Relaxed structures: Sr2Se3

Hydrostatic pressure was applied to Sr2Se3. The atoms and the lattice relaxed at each pressure.

Sr2Se3 (I41md), relaxed in HSE06 (our DFT code):
{"group": "I4_1md", "cell": {"a": 5.966, "c": 15.981}, "sites": [["Se", "4a", 0, 0, 0.5519], ["Se", "8b", 0, 0.1997, 0.1658], ["Sr", "4a", 0, 0, 0.3495], ["Sr", "4a", 0, 0, 0.7498]]}

Sr2Se3 (I41md), relaxed in BLYP (VASP):
{"group": "I4_1md", "cell": {"a": 6.184, "c": 16.193}, "sites": [["Se", "4a", 0, 0, 0.5539], ["Se", "8b", 0, 0.1986, 0.1643], ["Sr", "4a", 0, 0, 0.3484], ["Sr", "4a", 0, 0, 0.752]]}

Sr2Se3 (I41md), relaxed in mBEEF (VASP):
{"group": "I4_1md", "cell": {"a": 6.054, "c": 16.03}, "sites": [["Se", "4a", 0, 0, 0.553], ["Se", "8b", 0, 0.197, 0.165], ["Sr", "4a", 0, 0, 0.349], ["Sr", "4a", 0, 0, 0.751]]}

Sr2Se3 (I41md), relaxed in LDA (SIESTA):
{"group": "I4_1md", "cell": {"a": 5.765, "c": 15.807}, "sites": [["Se", "4a", 0, 0, 0.5505], ["Se", "8b", 0, 0.2153, 0.1678], ["Sr", "4a", 0, 0, 0.3502], ["Sr", "4a", 0, 0, 0.7466]]}

Sr2Se3 (I41md), at 1 GPa, relaxed in HSE06 (our DFT code):
{"group": "I4_1md", "cell": {"a": 5.901, "c": 15.913}, "sites": [["Se", "4a", 0, 0, 0.5515], ["Se", "8b", 0, 0.2018, 0.1663], ["Sr", "4a", 0, 0, 0.3499], ["Sr", "4a", 0, 0, 0.7489]]}

Sr2Se3 (I41md), at 1 GPa, relaxed in PBEsol (our DFT code):
{"group": "I4_1md", "cell": {"a": 5.774, "c": 15.82}, "sites": [["Se", "4a", 0, 0, 0.5507], ["Se", "8b", 0, 0.2089, 0.1674], ["Sr", "4a", 0, 0, 0.3505], ["Sr", "4a", 0, 0, 0.747]]}

Sr2Se3 (I41md), at 1 GPa, relaxed in r2SCAN (our DFT code):
{"group": "I4_1md", "cell": {"a": 5.904, "c": 15.92}, "sites": [["Se", "4a", 0, 0, 0.5516], ["Se", "8b", 0, 0.203, 0.1663], ["Sr", "4a", 0, 0, 0.3501], ["Sr", "4a", 0, 0, 0.7487]]}

Sr2Se3 (I41md), at 1 GPa, relaxed in BLYP (VASP):
{"group": "I4_1md", "cell": {"a": 6.095, "c": 16.138}, "sites": [["Se", "4a", 0, 0, 0.5531], ["Se", "8b", 0, 0.2016, 0.1651], ["Sr", "4a", 0, 0, 0.349], ["Sr", "4a", 0, 0, 0.7507]]}

Sr2Se3 (I41md), at 1 GPa, relaxed in mBEEF (VASP):
{"group": "I4_1md", "cell": {"a": 5.981, "c": 15.973}, "sites": [["Se", "4a", 0, 0, 0.5524], ["Se", "8b", 0, 0.1993, 0.1656], ["Sr", "4a", 0, 0, 0.3494], ["Sr", "4a", 0, 0, 0.7499]]}

Sr2Se3 (I41md), at 2 GPa, relaxed in HSE06 (our DFT code):
{"group": "I4_1md", "cell": {"a": 5.844, "c": 15.846}, "sites": [["Se", "4a", 0, 0, 0.551], ["Se", "8b", 0, 0.2037, 0.1667], ["Sr", "4a", 0, 0, 0.3503], ["Sr", "4a", 0, 0, 0.7481]]}

Sr2Se3 (I41md), at 2 GPa, relaxed in PBEsol (our DFT code):
{"group": "I4_1md", "cell": {"a": 5.724, "c": 15.748}, "sites": [["Se", "4a", 0, 0, 0.5503], ["Se", "8b", 0, 0.2109, 0.1677], ["Sr", "4a", 0, 0, 0.3508], ["Sr", "4a", 0, 0, 0.7463]]}

Sr2Se3 (I41md), at 2 GPa, relaxed in r2SCAN (our DFT code):
{"group": "I4_1md", "cell": {"a": 5.849, "c": 15.853}, "sites": [["Se", "4a", 0, 0, 0.5512], ["Se", "8b", 0, 0.2048, 0.1667], ["Sr", "4a", 0, 0, 0.3504], ["Sr", "4a", 0, 0, 0.7479]]}

Sr2Se3 (I41md), at 2 GPa, relaxed in BLYP (VASP):
{"group": "I4_1md", "cell": {"a": 6.02, "c": 16.078}, "sites": [["Se", "4a", 0, 0, 0.5525], ["Se", "8b", 0, 0.2041, 0.1657], ["Sr", "4a", 0, 0, 0.3494], ["Sr", "4a", 0, 0, 0.7497]]}

Sr2Se3 (I41md), at 2 GPa, relaxed in mBEEF (VASP):
{"group": "I4_1md", "cell": {"a": 5.918, "c": 15.913}, "sites": [["Se", "4a", 0, 0, 0.5518], ["Se", "8b", 0, 0.2014, 0.1661], ["Sr", "4a", 0, 0, 0.3498], ["Sr", "4a", 0, 0, 0.7491]]}

Sr2Se3 (I41md), at 3 GPa, relaxed in HSE06 (our DFT code):
{"group": "I4_1md", "cell": {"a": 5.793, "c": 15.782}, "sites": [["Se", "4a", 0, 0, 0.5507], ["Se", "8b", 0, 0.2054, 0.1671], ["Sr", "4a", 0, 0, 0.3506], ["Sr", "4a", 0, 0, 0.7474]]}

Sr2Se3 (I41md), at 3 GPa, relaxed in PBEsol (our DFT code):
{"group": "I4_1md", "cell": {"a": 5.68, "c": 15.679}, "sites": [["Se", "4a", 0, 0, 0.5501], ["Se", "8b", 0, 0.2126, 0.168], ["Sr", "4a", 0, 0, 0.3511], ["Sr", "4a", 0, 0, 0.7458]]}

Sr2Se3 (I41md), at 3 GPa, relaxed in r2SCAN (our DFT code):
{"group": "I4_1md", "cell": {"a": 5.801, "c": 15.788}, "sites": [["Se", "4a", 0, 0, 0.5509], ["Se", "8b", 0, 0.2065, 0.167], ["Sr", "4a", 0, 0, 0.3507], ["Sr", "4a", 0, 0, 0.7473]]}

Sr2Se3 (I41md), at 3 GPa, relaxed in BLYP (VASP):
{"group": "I4_1md", "cell": {"a": 5.957, "c": 16.018}, "sites": [["Se", "4a", 0, 0, 0.5519], ["Se", "8b", 0, 0.2062, 0.1662], ["Sr", "4a", 0, 0, 0.3498], ["Sr", "4a", 0, 0, 0.7488]]}

Sr2Se3 (I41md), at 3 GPa, relaxed in mBEEF (VASP):
{"group": "I4_1md", "cell": {"a": 5.863, "c": 15.854}, "sites": [["Se", "4a", 0, 0, 0.5514], ["Se", "8b", 0, 0.2032, 0.1665], ["Sr", "4a", 0, 0, 0.3502], ["Sr", "4a", 0, 0, 0.7483]]}

Sr2Se3 (I41md), at 4 GPa, relaxed in HSE06 (our DFT code):
{"group": "I4_1md", "cell": {"a": 5.748, "c": 15.719}, "sites": [["Se", "4a", 0, 0, 0.5504], ["Se", "8b", 0, 0.2069, 0.1674], ["Sr", "4a", 0, 0, 0.3509], ["Sr", "4a", 0, 0, 0.7468]]}

Sr2Se3 (I41md), at 4 GPa, relaxed in PBEsol (our DFT code):
{"group": "I4_1md", "cell": {"a": 5.639, "c": 15.614}, "sites": [["Se", "4a", 0, 0, 0.5498], ["Se", "8b", 0, 0.2143, 0.1682], ["Sr", "4a", 0, 0, 0.3514], ["Sr", "4a", 0, 0, 0.7452]]}

Sr2Se3 (I41md), at 4 GPa, relaxed in r2SCAN (our DFT code):
{"group": "I4_1md", "cell": {"a": 5.758, "c": 15.726}, "sites": [["Se", "4a", 0, 0, 0.5506], ["Se", "8b", 0, 0.208, 0.1673], ["Sr", "4a", 0, 0, 0.351], ["Sr", "4a", 0, 0, 0.7467]]}

Sr2Se3 (I41md), at 4 GPa, relaxed in BLYP (VASP):
{"group": "I4_1md", "cell": {"a": 5.901, "c": 15.957}, "sites": [["Se", "4a", 0, 0, 0.5515], ["Se", "8b", 0, 0.2082, 0.1666], ["Sr", "4a", 0, 0, 0.3502], ["Sr", "4a", 0, 0, 0.748]]}

Sr2Se3 (I41md), at 4 GPa, relaxed in mBEEF (VASP):
{"group": "I4_1md", "cell": {"a": 5.813, "c": 15.796}, "sites": [["Se", "4a", 0, 0, 0.5511], ["Se", "8b", 0, 0.2049, 0.1668], ["Sr", "4a", 0, 0, 0.3505], ["Sr", "4a", 0, 0, 0.7477]]}

Sr2Se3 (I41md), at 4 GPa, relaxed in LDA (SIESTA):
{"group": "I4_1md", "cell": {"a": 5.603, "c": 15.516}, "sites": [["Se", "4a", 0, 0, 0.5494], ["Se", "8b", 0, 0.2225, 0.1688], ["Sr", "4a", 0, 0, 0.3512], ["Sr", "4a", 0, 0, 0.7446]]}
